Relaxed structures: ScVSi2S2

In ScVSi2S2, every Sc atom was replaced by Al, In or Bi. Each began in the structure of ScVSi2S2, and the atoms and the lattice relaxed within its symmetry.

BiVSi2S2 (P4mm), held on the lattice of ScVSi2S2, relaxed in PBE (VASP):
{"group": "P4mm", "cell": {"a": 3.451, "c": 7.778}, "sites": [["Bi", "1a", 0, 0, 0.2683], ["S", "1a", 0, 0, 0.6466], ["S", "1b", 0.5, 0.5, 0.4298], ["Si", "2c", 0, 0.5, 0.9643], ["V", "1b", 0.5, 0.5, 0.7267]]}
